Relaxed structures: In4GaAs3Sb2

One point defect at a time was put into In4GaAs3Sb2: As vacancy (site 3 of 3); Sb vacancy (next to 1 Ga and 3 In); As interstitial. The perfect cell has 30 atoms. Its lattice was held, and the atoms relaxed.

In4GaAs3Sb2 (Cm), relaxed in r2SCAN:
{"group": "Cm", "cell": {"a": 7.603, "b": 4.389, "c": 18.168, "beta": 98.02}, "sites": [["As", "2a", 0.0015, 0, 0.0038], ["As", "2a", 0.197, 0, 0.5916], ["As", "2a", 0.2989, 0.5, 0.3967], ["Ga", "2a", 0.4529, 0, 0.3586], ["In", "2a", 0.0501, 0, 0.1504], ["In", "2a", 0.1523, 0.5, 0.9564], ["In", "2a", 0.246, 0, 0.7378], ["In", "2a", 0.3479, 0.5, 0.5442], ["Sb", "2a", 0.0998, 0.5, 0.7993], ["Sb", "2a", 0.4037, 0, 0.2111]]}

In4GaAs3Sb2 (Cm), relaxed in PBEsol:
{"group": "Cm", "cell": {"a": 7.57, "b": 4.37, "c": 18.088, "beta": 98.02}, "sites": [["As", "2a", 0.2011, 0, 0.6037], ["As", "2a", 0.3033, 0.5, 0.4087], ["As", "2a", 0.4985, 0.5, 0.9964], ["Ga", "2a", 0.0466, 0.5, 0.6406], ["In", "2a", 0.1524, 0, 0.456], ["In", "2a", 0.2542, 0.5, 0.2626], ["In", "2a", 0.3475, 0, 0.0433], ["In", "2a", 0.45, 0.5, 0.8498], ["Sb", "2a", 0.0962, 0.5, 0.7884], ["Sb", "2a", 0.4001, 0, 0.2005]]}

A neutral As vacancy (site 3 of 3) in In4GaAs3Sb2 (Cm), 30-atom cell, relaxed in r2SCAN:
29
Lattice="0 -7.6028 0 -6.5842 3.8014 0 -2.1947 -1.2671 -17.9905" pbc="T T T"
As -4.37 -5.057 -17.933
As -2.18 -8.846 -17.842
As -6.556 -1.266 -17.842
In -4.254 -4.99 -15.277
In -6.483 -1.316 -15.156
In -2.186 -1.156 -15.156
Sb -6.505 1.313 -14.227
Sb -2.134 -6.232 -13.956
Sb -4.269 -2.533 -13.956
Ga -5.946 1.636 -11.697
Ga -2.154 -6.223 -11.199
Ga -4.272 -2.555 -11.199
As -6.531 -3.735 -10.799
As -4.306 0.013 -10.799
In -2.517 -3.988 -8.941
In -6.726 -3.901 -8.147
In -4.547 -0.073 -8.147
As -2.343 -1.491 -7.519
As -6.852 -1.284 -7.519
As -4.473 -5.117 -7.394
In -2.264 -1.385 -4.87
In -6.721 -1.268 -4.87
In -4.41 -5.08 -4.758
Sb -2.239 -6.435 -3.657
Sb -4.498 -2.523 -3.657
Sb -6.629 1.241 -3.637
In -2.176 -6.353 -0.786
In -4.395 -2.509 -0.786
In -6.553 1.285 -0.763

A neutral As vacancy (site 3 of 3) in In4GaAs3Sb2 (Cm), 30-atom cell, relaxed in PBEsol:
29
Lattice="0 -7.5697 0 -6.5555 3.7848 0 -2.1852 -1.2616 -17.9112" pbc="T T T"
As -4.356 -5.038 -17.86
As -2.176 -8.808 -17.762
As -6.531 -1.265 -17.762
In -4.224 -4.962 -15.213
In -6.452 -1.319 -15.088
In -2.183 -1.144 -15.088
Sb -6.478 1.306 -14.163
Sb -2.129 -6.202 -13.86
Sb -4.25 -2.527 -13.86
Ga -5.923 1.627 -11.625
Ga -2.145 -6.148 -11.09
Ga -4.212 -2.568 -11.09
As -6.501 -3.699 -10.762
As -4.269 0.005 -10.762
In -2.505 -3.97 -8.939
In -6.704 -3.886 -8.119
In -4.532 -0.078 -8.119
As -2.336 -1.504 -7.502
As -6.841 -1.271 -7.502
As -4.448 -5.091 -7.381
In -2.255 -1.388 -4.864
In -6.7 -1.259 -4.864
In -4.384 -5.054 -4.751
Sb -2.23 -6.417 -3.647
Sb -4.487 -2.507 -3.647
Sb -6.596 1.238 -3.626
In -2.172 -6.33 -0.789
In -4.382 -2.501 -0.789
In -6.526 1.279 -0.763

A neutral Sb vacancy (next to 1 Ga and 3 In) in In4GaAs3Sb2 (Cm), 30-atom cell, spin-polarized, relaxed in r2SCAN:
29
Lattice="0 -7.6028 0 -6.5842 3.8014 0 -2.1947 -1.2671 -17.9905" pbc="T T T"
As -4.375 -5.082 -17.843
As -6.601 -1.277 -17.849
As -2.2 -1.248 -17.843
In -2.206 -8.311 -15.173
In -3.911 -5.357 -15.173
In -7.042 -1.532 -15.177
Sb -4.382 -2.545 -14.373
Sb -6.589 1.279 -14.373
Ga -4.389 -2.535 -11.729
Ga -6.584 1.268 -11.729
Ga -2.195 -6.336 -11.213
As -6.59 -3.795 -10.93
As -2.192 -3.809 -10.93
As -4.385 0.003 -10.931
In -6.586 -3.794 -8.23
In -2.19 -3.807 -8.23
In -4.393 -0.002 -8.23
As -4.392 -5.067 -7.377
As -2.194 -1.271 -7.377
As -6.584 -1.267 -7.348
In -4.394 -5.066 -4.716
In -6.579 -1.264 -4.675
In -2.194 -1.272 -4.716
Sb -2.206 -6.342 -3.607
Sb -4.376 -2.543 -3.593
Sb -6.585 1.283 -3.593
In -2.187 -6.331 -0.743
In -4.4 -2.532 -0.73
In -6.588 1.257 -0.73

A neutral Sb vacancy (next to 1 Ga and 3 In) in In4GaAs3Sb2 (Cm), 30-atom cell, spin-polarized, relaxed in PBEsol:
29
Lattice="0 -7.5697 0 -6.5555 3.7848 0 -2.1852 -1.2616 -17.9112" pbc="T T T"
As -4.355 -5.06 -17.739
As -6.563 -1.266 -17.734
As -2.189 -1.242 -17.739
In -2.232 -8.24 -15.076
In -3.882 -5.383 -15.076
In -7.044 -1.544 -15.065
Sb -4.368 -2.554 -14.326
Sb -6.582 1.279 -14.326
Ga -4.365 -2.524 -11.686
Ga -6.554 1.267 -11.686
Ga -2.18 -6.305 -11.204
As -6.551 -3.779 -10.903
As -2.178 -3.783 -10.903
As -4.368 0.001 -10.911
In -6.56 -3.772 -8.213
In -2.177 -3.795 -8.213
In -4.369 0.001 -8.217
As -4.374 -5.042 -7.362
As -2.183 -1.267 -7.362
As -6.55 -1.258 -7.328
In -4.373 -5.041 -4.72
In -6.543 -1.254 -4.674
In -2.182 -1.267 -4.72
Sb -2.194 -6.313 -3.579
Sb -4.351 -2.531 -3.554
Sb -6.553 1.282 -3.554
In -2.173 -6.301 -0.718
In -4.381 -2.514 -0.692
In -6.553 1.248 -0.692

A neutral As interstitial in In4GaAs3Sb2 (Cm), 30-atom cell, relaxed in r2SCAN:
31
Lattice="0 -7.6028 0 -6.5842 3.8014 0 -2.1947 -1.2671 -17.9905" pbc="T T T"
As -4.32 -5.119 -17.816
As -8.724 2.485 -17.763
In -6.514 -1.297 -15.449
In -4.309 -5.123 -15.194
In -2.145 -1.312 -15.139
Sb -2.057 -6.344 -14.19
Sb -4.396 -2.569 -14.194
Sb -6.514 1.184 -14.198
Ga -2.054 -6.358 -11.536
Ga -4.374 -2.586 -11.541
Ga -6.521 1.246 -11.544
As -4.302 -0.028 -11.028
As -2.132 -3.82 -10.93
As -6.515 -3.844 -10.71
In -4.31 -0.029 -8.436
In -2.13 -3.825 -8.293
In -6.515 -3.835 -7.944
As -4.227 -5.183 -7.391
As -2.244 -1.331 -7.368
As -6.488 -1.175 -7.408
In -3.688 -6.022 -4.91
In -3.238 -1.431 -4.887
In -6.038 -0.331 -4.91
As -6.489 -3.842 -4.629
Sb -1.284 -5.822 -3.467
Sb -0.816 -2.131 -3.469
Sb -4.236 -3.609 -3.427
In -2.039 -6.356 -0.737
In -4.348 -2.671 -0.7
In -6.589 1.286 -0.727
As -4.323 -0.039 -0.144

A neutral As interstitial in In4GaAs3Sb2 (Cm), 30-atom cell, relaxed in PBEsol:
31
Lattice="0 -7.5697 0 -6.5555 3.7848 0 -2.1852 -1.2616 -17.9112" pbc="T T T"
As -4.305 -5.1 -17.748
As -8.688 2.474 -17.678
In -6.484 -1.291 -15.392
In -4.289 -5.104 -15.132
In -2.139 -1.305 -15.061
Sb -2.042 -6.31 -14.12
Sb -4.384 -2.56 -14.126
Sb -6.484 1.174 -14.13
Ga -2.04 -6.332 -11.471
Ga -4.357 -2.581 -11.478
Ga -6.493 1.245 -11.481
As -4.28 -0.03 -10.994
As -2.121 -3.802 -10.881
As -6.484 -3.829 -10.648
In -4.286 -0.032 -8.406
In -2.117 -3.806 -8.251
In -6.486 -3.821 -7.892
As -4.209 -5.163 -7.36
As -6.453 -1.174 -7.375
As -2.231 -1.322 -7.325
In -3.681 -6.004 -4.897
In -3.234 -1.413 -4.863
In -6.021 -0.314 -4.897
As -6.452 -3.828 -4.65
Sb -1.282 -5.794 -3.461
Sb -4.205 -3.595 -3.41
Sb -0.823 -2.116 -3.444
In -2.031 -6.335 -0.745
In -4.336 -2.655 -0.701
In -6.557 1.279 -0.722
As -4.302 -0.038 -0.149
